NaLiMn2F7 (Imm2)

The starting structure is that of Na2Fe2F7 (Imm2), with Fe replaced by Mn, and the Na on one of its sites replaced by Li.

VASP relaxed the atoms and the lattice in PBE+U, with PBE PAW potentials (Li_sv, F, Na_pv, Mn_pv), a 520 eV cutoff, Gaussian smearing of 0.05 eV, U = 3.9 eV on Mn d and 4×4×4 k-points along the computed cell's own vectors. r2SCAN was run once at that geometry, with no U, from the same starting spins. The spins are collinear and spin–orbit coupling is left out, so no moment has an orbital part. An atom's moment is the part within a sphere round it, so the atoms' moments needn't add up to the cell's. In a test, such moments on V to Ni lay typically 0.2 to 0.4 μB from measured ordered moments. In a test, a search of spin orders like the one below ended with antiparallel spins for three in four known antiferromagnets, and with parallel ones for seven in eight ferromagnets.

Computing times, on virtual CPUs of a shared Intel Xeon server
Method | k-points | Work | Runs | Total CPU time
PBE+U (VASP) | 4×4×4 | 1 cell of 22 atoms, relaxed | 16 | 12 h
r2SCAN (VASP) | 4×4×4 | 1 cell of 22 atoms, fixed geometry | 1 | 1.7 h
A total includes any relaxation, mostly from another method's geometry, and further runs for band edges, spin states, other properties or references, whose cells and meshes can differ.

A machine-learned potential finds that the relaxed structure, once disturbed, distorts and gains about 18 meV per atom or more. The atoms moved far, or the cell changed much in shape, as it relaxed. So its bonds may not be those of the starting structure. The PBE+U formation energy is against the pure elements, each relaxed by the same method but with no U on Mn. It includes the fitted corrections of Wang et al. (2021) that the Materials Project uses: −0.462 eV for each F and −1.668 eV for each Mn. In a test on known compounds, such values lay typically 0.05 eV per atom from measured enthalpies, and over 0.18 in one case of ten. It doesn't show whether the crystal is stable against other compounds.

Net spin moment of the 22-atom cell: PBE+U gives 18.00 μB, r2SCAN gives 18.00 μB
Formation energy: PBE+U gives −2.913 eV/atom
Volume: PBE+U gives 14.11 Å³ per atom

In PBE+U the state given has parallel spins, and a gap at the computed k-points. Its spins started with sizes of 5 μB on Mn. The crystal was first relaxed from a start with parallel spins, and two other patterns of signs were then tried at that geometry. The first state is the one given. The nearest other had antiparallel spins that don't cancel, with a net moment of 9.99 μB for this cell, and lay 44 meV per atom of Mn above it. An order that wasn't tried may lie lower. The relaxation kept the symmetry of the atoms and their starting spins. Any distortions of under 0.02 Å were then averaged out.

The crystal is orthorhombic (Imm2). Its 22-atom cell in extended XYZ format, in Å:
22
Lattice="-3.7467 5.3151 3.897 3.7467 -5.3151 3.897 3.7467 5.3151 -3.897" pbc="T T T"
Li 2.44 5.315 -0.307
Li 1.307 0 3.59
F 3.747 1.952 2.94
F 3.747 -1.952 2.94
F 2.353 1.518 0.455
F 1.394 3.797 4.352
F -1.394 3.797 4.352
F 5.141 1.518 0.455
F 2.326 3.978 1.433
F 1.421 1.337 5.33
F 2.326 6.652 1.433
F 1.421 -1.337 5.33
F 0 0 7.714
F 3.747 3.951 -0.795
F 0 1.364 3.102
F 0 5.315 2.22
Na 0 8.201 1.046
Na 0 2.429 1.046
Mn 3.747 2.689 1.069
Mn 0 2.626 4.966
Mn 1.862 5.315 3.01
Mn -1.862 5.315 3.01

Spin moments in μB, in the same order of atoms:
PBE+U: 0.00 0.00 0.07 0.07 0.00 0.00 0.00 0.00 0.00 0.00 0.00 0.00 0.02 0.03 0.03 0.03 0.00 0.00 4.01 4.01 4.56 4.56
r2SCAN: 0.00 0.00 0.09 0.09 0.03 0.03 0.03 0.03 0.03 0.03 0.03 0.03 0.04 0.03 0.03 0.05 0.00 0.00 3.99 3.99 4.43 4.43